Monoclinic Mn3CuFe2Ge6 from first principles

This crystal was modelled from Mn2FeGe3 (Cmmm) by replacing 25% of the Mn by Cu in an ordered pattern.

Method
The geometry is from r2SCAN (VASP, 500 eV cutoff) under symmetry constraints. Values from PBEsol (Quantum ESPRESSO) and the machine-learned potential PET-OMat-S follow a separate relaxation.

Computing times, on virtual CPUs of a shared Intel Xeon server
Method | k-points | One run
r2SCAN (VASP) | 7×7×7 | not given
PBEsol (Quantum ESPRESSO) | 7×7×7 | 12 min on 16 CPUs
PET-OMat-S | n/a | under 1 s on 1 CPU
PBEsol+DMFT (w2dynamics) | 8×6×6 | not given
One run is the wall time to compute the 12-atom cell from scratch, at fixed geometry with those k-points, plus any analysis of its bands, orbitals and charges, which differs between methods. DMFT's k-points and times are for primitive cells, which can have fewer atoms, and one run covers its bands and all the iterations of its loop.

r2SCAN tends to overstate a metal's moments. The formation energy's elemental references include antiferromagnetic fcc Mn. The spins were started parallel, and another order may lie lower.

Structure
data_Mn3CuFe2Ge6
_symmetry_space_group_name_H-M 'C2/m'
_symmetry_Int_Tables_number 12
_cell_length_a 10.041
_cell_length_b 8.198
_cell_length_c 5.071
_cell_angle_alpha 90
_cell_angle_beta 120.1
_cell_angle_gamma 90
loop_
_atom_site_label
_atom_site_fract_x
_atom_site_fract_y
_atom_site_fract_z
Cu1 0 0 0
Mn1 0 0.5 0
Mn2 0 0.5 0.5
Mn3 0 0 0.5
Fe1 0.7509 0 0.0044
Ge1 0.2528 0 0.5028
Ge2 0.4109 0.2471 0.1629

Stability
At 0 K, PET-OMat-S finds no imaginary vibration in a supercell of 24 atoms. Its r2SCAN energy of mixing from Mn2FeGe3 and Cu2FeGe3 in the Cmmm structure is +13 meV/atom.

Properties
Property | r2SCAN | PBEsol | PET-OMat-S
Formation energy (eV/atom) | −0.013 | −0.143 | −0.114
Spin moment per atom (μB) | 0.88 | 0.60 | n/a
Volume per atom (Å³) | 15.05 | 14.20 | 14.95
Bulk modulus (GPa) | n/a | n/a | 127

It has no band gap in r2SCAN, and the states at the Fermi level are mainly Mn d and Fe d. Dynamical mean-field theory (PBEsol+DMFT in w2dynamics; U = 6.6 eV and J = 0.82 eV on Fe d; U = 6 eV and J = 0.76 eV on Mn d) describes the paramagnet at 600 K. Such results depend on U and J. The paramagnet is a bad metal, in which d electrons of Mn scatter too strongly to form quasiparticles, so it has no mass enhancement. It has unscreened d moments of up to 2.2 μB.